Relaxed structures: Y2TaNbO8

Hydrostatic pressure was applied to Y2TaNbO8. The atoms and the lattice relaxed at each pressure.

Y2TaNbO8 (Immm), at 5 GPa, relaxed in PBE (VASP):
{"group": "Immm", "cell": {"a": 6.446, "b": 6.896, "c": 7.084}, "sites": [["Nb", "2d", 0, 0.5, 0], ["O", "4g", 0, 0.2195, 0], ["O", "4h", 0, 0.283, 0.5], ["O", "8m", 0.2489, 0, 0.3209], ["Ta", "2c", 0, 0, 0.5], ["Y", "4e", 0.2497, 0.5, 0.5]]}

Y2TaNbO8 (Immm), at 10 GPa, relaxed in PBE (VASP):
{"group": "Immm", "cell": {"a": 6.412, "b": 6.843, "c": 7.0}, "sites": [["Nb", "2d", 0, 0.5, 0], ["O", "4g", 0, 0.219, 0], ["O", "4h", 0, 0.2834, 0.5], ["O", "8m", 0.249, 0, 0.3199], ["Ta", "2c", 0, 0, 0.5], ["Y", "4e", 0.2498, 0.5, 0.5]]}

Y2TaNbO8 (Immm), at 20 GPa, relaxed in PBE (VASP):
{"group": "Immm", "cell": {"a": 6.353, "b": 6.747, "c": 6.864}, "sites": [["Nb", "2d", 0, 0.5, 0], ["O", "4g", 0, 0.218, 0], ["O", "4h", 0, 0.2844, 0.5], ["O", "8m", 0.2493, 0, 0.3185], ["Ta", "2c", 0, 0, 0.5], ["Y", "4e", 0.2499, 0.5, 0.5]]}
